Relaxed structures from a DFT study of S on O's site in Al2O3 (R-3c)

They can include metastable forms and reference structures, such as a clean host or a free molecule. Learned potentials proposed many of the starting structures, and made any amorphous part.

A periodic cell (Al76O113S, charge +2), relaxed in r2SCAN:
190
Lattice="7.1392 9.6176 4.3319 11.8987 -1.3739 -4.3319 -4.7595 10.9915 -4.3319" pbc="T T T"
O 7.982 11.029 -7.758
O 7.829 8.113 -7.649
O 5.426 9.734 -7.62
Al 7.053 9.683 -6.92
Al 7.155 6.875 -6.259
Al 4.743 11 -6.269
Al 9.898 11.533 -6.059
S 9.086 9.566 -5.962
O 8.794 4.225 -5.41
O 6.227 5.508 -5.412
O 10.988 5.492 -5.408
O 8.821 6.734 -5.399
O 4.037 6.762 -5.425
O 1.657 8.361 -5.414
O 6.467 8.396 -5.418
O 3.85 9.621 -5.42
O 1.646 10.88 -5.403
O 6.472 10.851 -5.447
O 11.374 10.926 -5.375
O 4.038 12.47 -5.405
O 8.749 12.618 -5.397
O 6.214 13.738 -5.415
O 10.973 13.694 -5.437
O 8.791 15.05 -5.428
O 11.313 8.307 -5.34
Al 7.14 4.127 -4.567
Al 11.914 4.135 -4.58
Al 0.014 8.239 -4.573
Al 4.748 8.233 -4.59
Al 2.385 12.357 -4.569
Al 7.122 12.369 -4.575
Al 9.521 16.509 -4.57
Al 12.013 12.421 -4.492
Al 9.697 8.058 -4.443
Al -2.419 9.503 -4.173
Al 11.841 1.421 -4.14
Al 9.516 5.431 -4.084
Al 4.769 5.5 -4.093
Al 2.393 9.617 -4.097
Al 4.762 13.74 -4.089
Al 9.518 13.777 -4.064
Al 11.875 17.848 -4.117
Al 7.016 9.593 -4.015
Al 11.983 9.623 -4.017
O 10.23 1.263 -3.251
O 12.613 2.884 -3.27
O 3.119 5.388 -3.261
O 12.641 5.389 -3.251
O 0.741 6.984 -3.252
O 5.507 6.998 -3.27
O 3.307 8.241 -3.26
O 8.104 8.268 -3.303
O 7.921 11.046 -3.349
O 5.699 12.345 -3.261
O 10.455 12.359 -3.274
O -1.657 13.677 -3.266
O 5.493 15.222 -3.25
O 10.262 15.232 -3.254
O 12.815 16.498 -3.25
O 10.242 17.753 -3.251
O 8.046 0.008 -3.245
O 7.863 2.862 -3.235
O 5.683 4.13 -3.246
O 10.444 4.107 -3.239
O 7.874 5.382 -3.248
O 10.275 6.911 -3.19
O -1.454 8.23 -3.244
O 12.857 8.238 -3.212
O 0.74 9.502 -3.245
O 5.439 9.511 -3.236
O 10.299 9.482 -3.248
O 3.106 11.107 -3.244
O 12.666 11.121 -3.204
O 0.903 12.348 -3.233
O 3.107 13.624 -3.249
O 7.869 13.618 -3.239
O 12.659 13.645 -3.235
O 15.021 15.236 -3.244
O 8.067 16.486 -3.246
O -1.768 10.893 -2.994
Al 9.51 2.743 -2.4
Al 4.754 2.763 -2.415
Al 14.226 2.913 -2.447
Al -2.366 6.858 -2.4
Al 2.399 6.87 -2.419
Al 7.151 6.868 -2.418
Al 11.94 6.857 -2.37
Al 4.747 11.005 -2.386
Al 9.54 10.981 -2.411
Al 14.31 10.999 -2.379
Al 2.391 15.12 -2.41
Al 7.142 15.117 -2.406
Al 11.91 15.126 -2.401
Al 9.512 19.241 -2.409
Al 0.144 10.941 -2.314
Al 2.384 4.147 -1.957
Al 4.748 0.005 -1.905
Al 7.139 4.118 -1.922
Al 11.87 4.136 -1.92
Al 0.039 8.205 -1.928
Al 4.759 8.241 -1.924
Al 9.538 8.247 -1.871
Al 14.287 8.254 -1.912
Al 2.415 12.388 -1.914
Al 7.141 12.384 -1.919
Al 11.914 12.365 -1.886
Al 16.661 12.369 -1.932
Al 0.015 16.484 -1.94
Al 4.77 16.48 -1.939
Al 9.519 16.493 -1.928
O 6.205 2.733 -1.079
O 1.437 2.803 -1.138
O -0.736 4.032 -1.093
O 4.029 4.003 -1.089
O 8.789 4.006 -1.078
O 1.662 5.618 -1.093
O 6.418 5.609 -1.093
O 11.176 5.608 -1.065
O 15.931 5.594 -1.09
O 3.855 6.866 -1.097
O 8.601 6.875 -1.09
O 13.363 6.881 -1.069
O 1.685 8.132 -1.087
O 6.428 8.139 -1.113
O 11.182 8.133 -1.066
O 15.925 8.126 -1.094
O 4.051 9.732 -1.077
O 8.796 9.732 -1.096
O 13.555 9.736 -1.062
O 1.533 10.994 -1.051
O 6.24 10.992 -1.107
O 10.982 10.987 -1.081
O 15.735 11.004 -1.08
O 8.797 12.248 -1.112
O 4.055 12.262 -1.085
O 13.554 12.262 -1.059
O 1.699 13.869 -1.069
O 6.415 13.86 -1.089
O 11.176 13.855 -1.09
O 3.854 15.123 -1.083
O 8.604 15.118 -1.094
O 1.649 16.37 -1.085
O 6.417 16.384 -1.086
O 4.012 17.955 -1.112
O 3.977 1.453 -1.009
O 6.203 19.245 -1.045
Al 2.258 1.442 -0.3
Al 4.773 5.497 -0.258
Al 16.635 9.622 -0.267
Al 9.52 13.743 -0.259
Al 2.347 17.852 -0.261
Al 9.519 5.492 -0.242
Al 2.423 9.605 -0.221
Al 7.142 9.619 -0.248
Al 11.908 9.618 -0.222
Al 4.775 13.749 -0.24
Al 4.777 2.746 0.22
Al 2.388 6.892 0.218
Al 7.143 6.869 0.232
Al 4.77 10.997 0.247
Al 9.523 10.996 0.237
Al 2.428 15.129 0.249
Al 7.145 15.12 0.232
Al 11.903 6.87 0.26
Al 14.268 11.001 0.26
O 5.491 4.227 1.081
O 3.319 5.528 1.062
O 8.065 5.495 1.073
O 5.499 6.756 1.073
O 10.249 6.762 1.085
O 3.123 8.354 1.078
O 7.869 8.359 1.069
O 12.616 8.358 1.104
O 5.689 9.615 1.064
O 10.438 9.624 1.09
O 3.129 10.886 1.099
O 7.875 10.882 1.072
O 12.611 10.886 1.108
O 5.496 12.487 1.065
O 10.251 12.477 1.075
O 3.318 13.747 1.091
O 8.067 13.748 1.053
O 5.5 15.006 1.081
Al 4.766 8.243 1.91
Al 9.513 8.249 1.893
Al 7.139 12.379 1.89
Al 7.125 9.626 2.39
O 6.208 8.246 3.232
O 6.373 11.121 3.196
O 8.795 9.496 3.25

A periodic cell (Al32O47S, charge +4), relaxed in r2SCAN:
80
Lattice="-4.7595 -8.2436 0 -9.5189 0 0 -4.7595 -2.7479 -8.6638" pbc="T T T"
Al -14.265 -8.202 -8.444
Al -9.536 -8.231 -8.399
Al -11.905 -4.11 -8.389
Al -7.182 -4.126 -8.347
O -15.93 -8.219 -7.667
O -13.363 -9.592 -7.612
O -11.165 -8.365 -7.56
O -13.562 -6.733 -7.604
O -8.804 -6.727 -7.606
O -10.993 -5.478 -7.569
O -6.208 -5.446 -7.574
O -8.826 -4.223 -7.574
O -6.481 -2.621 -7.599
O -8.567 -9.622 -7.522
O -13.519 -4.174 -7.502
O -11.182 -2.577 -7.547
Al -4.877 -2.727 -6.877
Al -11.915 -6.878 -6.762
Al -7.169 -6.764 -6.754
Al -9.503 -2.719 -6.789
Al -16.486 -9.346 -6.437
Al -11.909 -9.617 -6.271
Al -14.287 -5.517 -6.274
Al -9.554 -5.482 -6.283
O -14.89 -9.665 -5.495
O -7.88 -8.062 -5.468
O -10.125 -9.823 -5.406
O -12.593 -8.172 -5.389
O -15.217 -6.861 -5.416
O -10.468 -6.848 -5.41
O -12.674 -5.703 -5.427
O -7.91 -5.598 -5.428
O -10.328 -3.985 -5.373
O -5.452 -4.018 -5.411
O -8.034 -2.779 -5.447
Al -9.53 -8.194 -4.665
Al -14.26 -8.202 -4.569
Al -7.192 -4.183 -4.579
S -12.245 -2.239 -4.561
Al -11.86 -4.499 -4.509
Al -9.373 -2.717 -4.165
Al -11.891 -7.019 -4.062
Al -7.14 -6.874 -4.095
Al -4.971 -2.975 -4.015
O -3.776 -1.556 -3.519
O -11.176 -2.656 -3.399
O -10.88 -8.349 -3.255
O -6.236 -8.26 -3.255
O -6.429 -5.385 -3.259
O -8.634 -4.128 -3.275
O -8.797 -7.07 -3.241
O -13.539 -7.009 -3.23
O -11.183 -5.46 -3.193
O -3.817 -4.196 -3.222
O -6.495 -2.887 -3.215
O -8.783 -1.262 -3.242
Al -4.812 -5.556 -2.373
Al -9.508 -5.487 -2.418
Al -7.151 -1.396 -2.364
Al -2.302 -1.248 -2.19
Al -14.238 -8.237 -1.918
Al -7.165 -4.119 -1.893
Al -9.604 -8.126 -1.819
Al -11.981 -4.207 -1.779
O -10.276 -4.163 -1.159
O -12.602 -8.36 -1.078
O -7.931 -8.352 -1.088
O -5.51 -6.784 -1.07
O -10.293 -6.691 -1.064
O -8.091 -5.488 -1.102
O -5.501 -4.238 -1.09
O -7.872 -2.619 -1.056
O -3.097 -2.615 -1.113
O -5.646 -1.364 -1.109
O -12.884 -5.542 -1.045
O -10.423 -1.334 -1.045
Al -11.931 -6.876 -0.272
Al -7.164 -6.843 -0.25
Al -4.787 -2.752 -0.245
Al -9.52 -2.738 -0.249

A periodic cell (Al32O47S, charge +4), relaxed in HSE06:
80
Lattice="-4.7595 -8.2436 0 -9.5189 0 0 -4.7595 -2.7479 -8.6638" pbc="T T T"
Al -14.271 -8.224 -8.446
Al -9.532 -8.242 -8.393
Al -11.904 -4.12 -8.39
Al -7.139 -4.116 -8.448
O -15.931 -8.303 -7.653
O -8.774 -4.224 -7.674
O -13.371 -9.582 -7.586
O -11.167 -8.338 -7.56
O -8.741 -6.76 -7.637
O -13.578 -6.738 -7.611
O -6.195 -5.445 -7.587
O -6.475 -2.61 -7.611
O -8.582 -9.634 -7.528
O -10.97 -5.486 -7.55
O -13.521 -4.181 -7.497
O -11.197 -2.62 -7.529
Al -4.888 -2.727 -6.864
Al -11.956 -6.894 -6.798
Al -7.076 -6.83 -6.766
Al -9.483 -2.742 -6.815
Al -9.323 -5.503 -6.451
Al -16.56 -9.445 -6.402
Al -11.915 -9.587 -6.272
Al -14.286 -5.471 -6.258
O -7.799 -5.606 -5.468
O -9.992 -4.027 -5.506
O -15.045 -9.765 -5.422
O -10.194 -9.672 -5.445
O -12.645 -8.175 -5.382
O -7.859 -8.127 -5.441
O -15.198 -6.868 -5.436
O -10.434 -6.702 -5.389
O -12.694 -5.766 -5.423
O -5.402 -3.893 -5.394
O -8.001 -2.722 -5.436
Al -11.208 -5.05 -4.924
Al -14.353 -8.255 -4.58
Al -9.489 -8.151 -4.579
Al -7.143 -4.138 -4.591
S -12.332 -3.255 -4.372
Al -9.385 -2.714 -4.165
Al -7.138 -6.847 -4.108
Al -12.058 -7.08 -3.983
Al -5.065 -2.53 -4.034
O -6.257 -8.221 -3.252
O -8.801 -6.958 -3.276
O -6.415 -5.345 -3.279
O -8.642 -4.124 -3.271
O -3.855 -3.858 -3.314
O -11.252 -2.731 -3.321
O -4.072 -1.215 -3.251
O -10.996 -8.285 -3.242
O -13.641 -6.98 -3.212
O -11.215 -5.447 -3.199
O -6.55 -2.833 -3.214
O -8.837 -1.245 -3.244
Al -9.501 -5.508 -2.391
Al -4.881 -5.576 -2.33
Al -7.217 -1.361 -2.334
Al -2.449 -1.234 -2.338
Al -14.325 -8.252 -1.91
Al -9.57 -8.223 -1.915
Al -7.192 -4.097 -1.913
Al -11.896 -4.177 -1.784
O -12.668 -8.351 -1.073
O -7.914 -8.329 -1.085
O -10.269 -6.748 -1.085
O -12.878 -5.514 -1.111
O -8.077 -5.483 -1.095
O -10.249 -4.211 -1.118
O -5.496 -4.228 -1.128
O -3.109 -2.638 -1.134
O -10.475 -1.369 -1.089
O -5.721 -1.357 -1.08
O -5.523 -6.766 -1.042
O -7.898 -2.618 -1.049
Al -11.916 -6.888 -0.294
Al -4.776 -2.73 -0.331
Al -7.184 -6.853 -0.248
Al -9.532 -2.739 -0.241

A periodic cell (Al32O47S, charge +3, net moment 1 μB), relaxed in HSE06:
80
Lattice="-4.7595 -8.2436 0 -9.5189 0 0 -4.7595 -2.7479 -8.6638" pbc="T T T"
Al -14.282 -8.234 -8.455
Al -7.14 -4.12 -8.45
Al -9.525 -8.244 -8.41
Al -11.913 -4.116 -8.393
O -8.771 -4.232 -7.659
O -13.357 -9.586 -7.596
O -15.927 -8.309 -7.636
O -8.751 -6.761 -7.618
O -13.583 -6.744 -7.629
O -6.194 -5.452 -7.592
O -6.465 -2.619 -7.609
O -8.58 -9.637 -7.521
O -11.156 -8.352 -7.547
O -10.984 -5.475 -7.526
O -13.516 -4.169 -7.476
O -11.173 -2.619 -7.545
Al -11.954 -6.902 -6.791
Al -7.084 -6.835 -6.763
Al -9.465 -2.743 -6.814
Al -4.889 -2.721 -6.831
Al -16.553 -9.464 -6.379
Al -9.345 -5.521 -6.412
Al -11.89 -9.598 -6.255
Al -14.295 -5.471 -6.266
O -14.969 -9.73 -5.452
O -7.799 -5.609 -5.46
O -9.969 -4.038 -5.487
O -10.179 -9.731 -5.407
O -12.626 -8.179 -5.387
O -7.862 -8.125 -5.432
O -15.199 -6.869 -5.439
O -10.458 -6.714 -5.379
O -12.712 -5.777 -5.437
O -5.412 -3.939 -5.379
O -7.986 -2.729 -5.433
Al -11.307 -4.939 -4.943
S -12.264 -2.979 -4.683
Al -14.325 -8.233 -4.573
Al -9.502 -8.2 -4.565
Al -7.133 -4.139 -4.578
Al -9.377 -2.706 -4.167
Al -7.149 -6.852 -4.103
Al -12.02 -7.05 -4.009
Al -4.947 -2.687 -3.945
O -11.282 -2.683 -3.42
O -6.251 -8.222 -3.256
O -8.813 -6.962 -3.272
O -6.444 -5.361 -3.259
O -8.643 -4.112 -3.263
O -10.997 -8.279 -3.237
O -13.617 -6.989 -3.221
O -11.222 -5.42 -3.243
O -6.527 -2.843 -3.207
O -8.826 -1.247 -3.241
O -4.075 -1.224 -3.219
O -3.97 -4.02 -3.089
Al -9.528 -5.493 -2.404
Al -4.848 -5.526 -2.374
Al -7.201 -1.366 -2.346
Al -2.445 -1.243 -2.34
Al -14.315 -8.235 -1.915
Al -9.566 -8.221 -1.912
Al -11.987 -4.166 -1.9
Al -7.19 -4.103 -1.906
O -10.302 -4.204 -1.163
O -12.663 -8.355 -1.067
O -7.907 -8.322 -1.081
O -5.523 -6.755 -1.06
O -10.278 -6.745 -1.092
O -12.869 -5.524 -1.078
O -8.096 -5.478 -1.091
O -5.534 -4.231 -1.058
O -3.099 -2.617 -1.117
O -10.468 -1.363 -1.099
O -5.719 -1.361 -1.072
O -7.906 -2.618 -1.048
Al -11.919 -6.882 -0.284
Al -9.557 -2.763 -0.272
Al -4.77 -2.732 -0.31
Al -7.176 -6.846 -0.248

A periodic cell (Al32O47S, charge +2), relaxed in HSE06:
80
Lattice="-4.7595 -8.2436 0 -9.5189 0 0 -4.7595 -2.7479 -8.6638" pbc="T T T"
Al -14.255 -8.195 -8.429
Al -9.547 -8.206 -8.426
Al -11.919 -4.093 -8.382
Al -7.172 -4.115 -8.432
O -15.918 -8.217 -7.654
O -13.375 -9.604 -7.604
O -8.597 -9.562 -7.61
O -11.194 -8.339 -7.594
O -13.548 -6.71 -7.569
O -8.806 -6.715 -7.605
O -10.989 -5.462 -7.575
O -6.211 -5.44 -7.588
O -8.808 -4.213 -7.596
O -11.178 -2.576 -7.56
O -6.473 -2.617 -7.627
O -13.538 -4.144 -7.484
Al -7.158 -6.753 -6.755
Al -4.872 -2.648 -6.816
Al -11.902 -6.852 -6.742
Al -9.512 -2.743 -6.733
Al -16.464 -9.34 -6.425
Al -11.96 -9.596 -6.273
Al -9.542 -5.486 -6.285
Al -14.266 -5.475 -6.232
O -14.93 -9.671 -5.453
O -10.32 -9.736 -5.454
O -7.863 -8.059 -5.477
O -12.625 -8.124 -5.404
O -10.454 -6.865 -5.426
O -15.203 -6.85 -5.412
O -12.616 -5.62 -5.382
O -7.91 -5.613 -5.426
O -10.233 -4.024 -5.391
O -5.571 -4.033 -5.403
O -8.078 -2.754 -5.416
S -12.657 -2.493 -5.128
Al -9.536 -8.243 -4.682
Al -14.266 -8.221 -4.563
Al -7.248 -4.175 -4.583
Al -11.744 -4.353 -4.416
Al -11.891 -6.973 -4.08
Al -7.132 -6.893 -4.095
Al -9.493 -2.738 -4.082
Al -4.997 -3.026 -4.018
O -3.723 -1.647 -3.768
O -10.885 -8.343 -3.253
O -6.215 -8.282 -3.268
O -8.79 -7.097 -3.251
O -13.535 -7.016 -3.231
O -11.151 -5.507 -3.188
O -6.429 -5.397 -3.249
O -8.612 -4.156 -3.25
O -3.845 -4.205 -3.211
O -6.504 -2.885 -3.195
O -8.781 -1.266 -3.232
O -11.071 -2.949 -3.148
Al -9.498 -5.514 -2.399
Al -4.78 -5.546 -2.386
Al -7.158 -1.385 -2.368
Al -2.267 -1.428 -2.375
Al -14.268 -8.248 -1.924
Al -7.165 -4.131 -1.895
Al -9.584 -8.148 -1.827
Al -11.9 -4.137 -1.842
O -7.899 -8.394 -1.163
O -12.614 -8.359 -1.079
O -5.503 -6.771 -1.094
O -10.278 -6.722 -1.054
O -12.846 -5.492 -1.077
O -8.078 -5.515 -1.096
O -10.228 -4.23 -1.07
O -5.511 -4.231 -1.082
O -3.123 -2.621 -1.114
O -10.431 -1.355 -1.059
O -5.654 -1.368 -1.118
O -7.876 -2.62 -1.041
Al -11.948 -6.852 -0.281
Al -7.151 -6.875 -0.265
Al -9.527 -2.739 -0.227
Al -4.779 -2.74 -0.247

A periodic cell (Al32O47S, charge +1, net moment 1 μB), relaxed in HSE06:
80
Lattice="-4.7595 -8.2436 0 -9.5189 0 0 -4.7595 -2.7479 -8.6638" pbc="T T T"
Al -7.167 -4.117 -8.452
Al -14.254 -8.214 -8.438
Al -9.536 -8.216 -8.433
Al -11.899 -4.103 -8.412
O -13.367 -9.599 -7.591
O -8.596 -9.572 -7.628
O -11.182 -8.347 -7.587
O -15.912 -8.239 -7.647
O -13.548 -6.721 -7.573
O -8.796 -6.731 -7.593
O -10.986 -5.473 -7.564
O -6.206 -5.444 -7.586
O -8.797 -4.227 -7.591
O -11.138 -2.584 -7.615
O -6.477 -2.619 -7.62
O -13.543 -4.167 -7.525
Al -7.143 -6.766 -6.751
Al -4.892 -2.664 -6.836
Al -11.898 -6.865 -6.736
Al -9.499 -2.753 -6.743
Al -16.477 -9.359 -6.407
Al -11.947 -9.596 -6.261
Al -9.519 -5.512 -6.269
Al -14.267 -5.469 -6.228
O -14.94 -9.688 -5.452
O -7.854 -8.087 -5.453
O -10.294 -9.734 -5.44
O -12.634 -8.136 -5.406
O -15.198 -6.855 -5.418
O -10.439 -6.887 -5.413
O -12.612 -5.654 -5.378
O -7.875 -5.607 -5.425
O -10.184 -4.054 -5.379
O -5.537 -4.011 -5.391
S -12.635 -2.747 -5.419
O -8.064 -2.749 -5.416
Al -9.507 -8.273 -4.605
Al -14.277 -8.229 -4.562
Al -7.188 -4.146 -4.571
Al -11.72 -4.378 -4.421
Al -11.902 -6.974 -4.08
Al -7.139 -6.876 -4.095
Al -9.499 -2.745 -4.086
Al -4.895 -2.836 -3.997
O -6.227 -8.268 -3.269
O -8.788 -7.019 -3.257
O -4.022 -1.334 -3.312
O -10.964 -8.298 -3.246
O -13.554 -7.008 -3.238
O -11.154 -5.5 -3.183
O -6.424 -5.392 -3.244
O -3.836 -4.167 -3.207
O -8.607 -4.142 -3.24
O -11.134 -2.915 -3.211
O -6.478 -2.876 -3.211
O -8.798 -1.268 -3.24
Al -9.494 -5.527 -2.393
Al -4.775 -5.524 -2.399
Al -7.167 -1.38 -2.38
Al -2.379 -1.396 -2.419
Al -14.297 -8.253 -1.929
Al -9.533 -8.246 -1.927
Al -11.914 -4.123 -1.861
Al -7.157 -4.123 -1.908
O -12.638 -8.364 -1.087
O -7.882 -8.368 -1.114
O -10.243 -6.763 -1.083
O -5.506 -6.765 -1.093
O -12.837 -5.497 -1.084
O -8.069 -5.497 -1.084
O -10.241 -4.233 -1.083
O -5.504 -4.23 -1.076
O -7.882 -2.628 -1.054
O -3.12 -2.632 -1.081
O -10.45 -1.371 -1.079
O -5.688 -1.378 -1.089
Al -11.916 -6.871 -0.306
Al -7.157 -6.871 -0.26
Al -9.533 -2.746 -0.239
Al -4.778 -2.74 -0.239

A periodic cell (Al32O47S), relaxed in HSE06:
80
Lattice="-4.7595 -8.2436 0 -9.5189 0 0 -4.7595 -2.7479 -8.6638" pbc="T T T"
Al -14.256 -8.224 -8.435
Al -9.527 -8.22 -8.434
Al -11.904 -4.105 -8.409
Al -7.157 -4.117 -8.448
O -13.353 -9.603 -7.589
O -8.594 -9.571 -7.648
O -15.911 -8.26 -7.628
O -11.175 -8.347 -7.591
O -13.545 -6.747 -7.575
O -8.797 -6.732 -7.591
O -10.986 -5.477 -7.56
O -6.22 -5.466 -7.594
O -13.581 -4.235 -7.621
O -8.794 -4.228 -7.588
O -11.121 -2.584 -7.647
O -6.45 -2.624 -7.613
Al -4.835 -2.709 -6.838
Al -11.898 -6.873 -6.735
Al -7.143 -6.784 -6.747
Al -9.505 -2.749 -6.746
Al -16.509 -9.396 -6.38
Al -11.922 -9.609 -6.256
Al -9.513 -5.508 -6.261
Al -14.264 -5.472 -6.243
O -14.935 -9.695 -5.452
O -10.294 -9.716 -5.427
O -12.628 -8.145 -5.409
O -7.857 -8.068 -5.449
O -15.195 -6.857 -5.419
O -10.435 -6.884 -5.414
O -12.616 -5.677 -5.384
O -7.867 -5.598 -5.423
O -10.176 -4.049 -5.381
O -5.536 -4.028 -5.405
S -12.707 -2.75 -5.416
O -8.058 -2.749 -5.416
Al -9.505 -8.269 -4.589
Al -14.273 -8.233 -4.572
Al -7.163 -4.132 -4.576
Al -11.749 -4.346 -4.454
Al -11.902 -6.958 -4.086
Al -7.139 -6.869 -4.098
Al -9.505 -2.749 -4.087
Al -4.835 -2.789 -3.994
O -6.226 -8.264 -3.272
O -8.784 -6.993 -3.257
O -10.979 -8.275 -3.238
O -13.555 -7.007 -3.242
O -11.153 -5.479 -3.204
O -6.417 -5.393 -3.242
O -3.835 -4.171 -3.184
O -8.594 -4.138 -3.243
O -11.119 -2.913 -3.186
O -6.449 -2.872 -3.22
O -8.795 -1.268 -3.245
O -4.063 -1.261 -3.212
Al -9.497 -5.518 -2.397
Al -4.768 -5.522 -2.399
Al -7.158 -1.382 -2.385
Al -2.385 -1.394 -2.424
Al -14.295 -8.256 -1.933
Al -9.524 -8.252 -1.924
Al -11.907 -4.119 -1.875
Al -7.146 -4.125 -1.917
O -12.639 -8.364 -1.093
O -7.873 -8.355 -1.09
O -10.238 -6.757 -1.091
O -5.501 -6.763 -1.099
O -12.825 -5.497 -1.084
O -8.061 -5.497 -1.084
O -10.237 -4.239 -1.078
O -5.5 -4.232 -1.07
O -7.874 -2.641 -1.079
O -3.121 -2.632 -1.076
O -10.456 -1.371 -1.092
O -5.697 -1.379 -1.077
Al -11.907 -6.874 -0.294
Al -7.146 -6.869 -0.252
Al -9.524 -2.741 -0.245
Al -4.776 -2.737 -0.236

A periodic cell (Al32O47S, charge +4), relaxed in DD-RSH-CAM:
80
Lattice="-4.7595 -8.2436 0 -9.5189 0 0 -4.7595 -2.7479 -8.6638" pbc="T T T"
Al -14.271 -8.224 -8.446
Al -9.534 -8.24 -8.384
Al -11.905 -4.12 -8.39
Al -7.139 -4.117 -8.447
O -8.772 -4.227 -7.672
O -13.367 -9.584 -7.59
O -15.929 -8.3 -7.648
O -11.172 -8.339 -7.558
O -8.744 -6.758 -7.63
O -13.575 -6.737 -7.615
O -10.968 -5.484 -7.558
O -6.191 -5.448 -7.59
O -6.477 -2.608 -7.612
O -8.581 -9.634 -7.527
O -13.524 -4.183 -7.5
O -11.194 -2.615 -7.536
Al -4.894 -2.728 -6.869
Al -11.954 -6.89 -6.802
Al -7.073 -6.824 -6.761
Al -9.483 -2.743 -6.818
Al -9.321 -5.499 -6.451
Al -16.552 -9.438 -6.407
Al -11.919 -9.586 -6.269
Al -14.28 -5.472 -6.26
O -7.796 -5.604 -5.468
O -9.992 -4.031 -5.512
O -15.037 -9.762 -5.427
O -10.197 -9.672 -5.439
O -12.643 -8.174 -5.379
O -7.854 -8.123 -5.442
O -15.198 -6.868 -5.435
O -10.432 -6.694 -5.389
O -12.681 -5.771 -5.436
O -5.404 -3.891 -5.399
O -8.002 -2.724 -5.435
Al -11.204 -5.051 -4.919
Al -14.353 -8.257 -4.579
Al -9.486 -8.147 -4.579
Al -7.138 -4.14 -4.59
S -12.329 -3.256 -4.356
Al -9.374 -2.71 -4.173
Al -7.139 -6.848 -4.11
Al -12.064 -7.085 -3.985
Al -5.066 -2.527 -4.039
O -6.256 -8.22 -3.252
O -8.803 -6.958 -3.28
O -6.416 -5.349 -3.276
O -8.636 -4.121 -3.274
O -3.851 -3.842 -3.319
O -11.26 -2.722 -3.322
O -11.002 -8.279 -3.238
O -13.642 -6.985 -3.207
O -11.209 -5.446 -3.201
O -6.543 -2.834 -3.211
O -8.837 -1.246 -3.245
O -4.081 -1.207 -3.25
Al -9.5 -5.508 -2.394
Al -4.896 -5.593 -2.315
Al -7.217 -1.363 -2.334
Al -2.455 -1.231 -2.34
Al -14.326 -8.261 -1.912
Al -9.576 -8.224 -1.917
Al -7.192 -4.097 -1.914
Al -11.899 -4.181 -1.767
O -12.667 -8.354 -1.074
O -7.914 -8.332 -1.089
O -10.268 -6.747 -1.087
O -12.882 -5.517 -1.105
O -8.082 -5.484 -1.096
O -10.252 -4.215 -1.115
O -5.497 -4.234 -1.126
O -7.899 -2.617 -1.053
O -3.11 -2.639 -1.129
O -10.482 -1.369 -1.089
O -5.724 -1.36 -1.079
O -5.524 -6.771 -1.04
Al -11.915 -6.893 -0.295
Al -4.777 -2.731 -0.331
Al -7.186 -6.856 -0.249
Al -9.532 -2.742 -0.243

A periodic cell (Al32O47S, charge +3, net moment 1 μB), relaxed in DD-RSH-CAM:
80
Lattice="-4.7595 -8.2436 0 -9.5189 0 0 -4.7595 -2.7479 -8.6638" pbc="T T T"
Al -14.28 -8.235 -8.454
Al -9.527 -8.241 -8.404
Al -11.915 -4.116 -8.393
Al -7.139 -4.121 -8.45
O -8.768 -4.233 -7.659
O -13.352 -9.588 -7.601
O -15.924 -8.311 -7.631
O -8.75 -6.758 -7.613
O -13.58 -6.744 -7.632
O -6.19 -5.455 -7.595
O -6.465 -2.616 -7.61
O -8.579 -9.638 -7.521
O -11.16 -8.353 -7.547
O -10.98 -5.473 -7.536
O -13.519 -4.17 -7.478
O -11.171 -2.616 -7.55
Al -11.951 -6.898 -6.797
Al -7.079 -6.835 -6.758
Al -9.465 -2.742 -6.818
Al -4.893 -2.721 -6.836
Al -16.546 -9.465 -6.38
Al -9.338 -5.516 -6.416
Al -11.894 -9.597 -6.254
Al -14.29 -5.472 -6.267
O -14.962 -9.731 -5.456
O -12.698 -5.781 -5.451
O -7.795 -5.61 -5.461
O -9.971 -4.04 -5.497
O -10.18 -9.731 -5.404
O -12.624 -8.177 -5.386
O -7.857 -8.124 -5.43
O -15.197 -6.868 -5.436
O -10.457 -6.705 -5.379
O -5.412 -3.937 -5.383
O -7.987 -2.731 -5.432
Al -11.291 -4.955 -4.941
S -12.277 -2.999 -4.66
Al -14.327 -8.238 -4.576
Al -9.498 -8.197 -4.562
Al -7.129 -4.14 -4.579
Al -9.371 -2.701 -4.176
Al -7.149 -6.852 -4.104
Al -12.026 -7.057 -4.011
Al -4.955 -2.674 -3.948
O -11.295 -2.674 -3.42
O -6.25 -8.218 -3.256
O -8.816 -6.96 -3.275
O -6.446 -5.361 -3.259
O -8.638 -4.109 -3.269
O -11.001 -8.273 -3.234
O -13.62 -6.991 -3.221
O -11.22 -5.417 -3.245
O -6.524 -2.844 -3.201
O -8.826 -1.246 -3.242
O -4.084 -1.213 -3.215
O -3.979 -4.01 -3.069
Al -9.527 -5.49 -2.406
Al -4.857 -5.535 -2.365
Al -7.203 -1.366 -2.344
Al -2.45 -1.238 -2.341
Al -14.316 -8.241 -1.917
Al -9.57 -8.222 -1.913
Al -11.989 -4.169 -1.882
Al -7.19 -4.103 -1.905
O -10.305 -4.209 -1.161
O -12.663 -8.355 -1.069
O -7.906 -8.323 -1.085
O -5.521 -6.755 -1.061
O -10.275 -6.742 -1.093
O -12.872 -5.527 -1.073
O -8.1 -5.479 -1.093
O -5.532 -4.235 -1.058
O -7.908 -2.616 -1.052
O -3.1 -2.614 -1.112
O -10.473 -1.365 -1.099
O -5.723 -1.362 -1.073
Al -11.918 -6.885 -0.282
Al -7.175 -6.848 -0.25
Al -9.557 -2.767 -0.274
Al -4.772 -2.73 -0.311
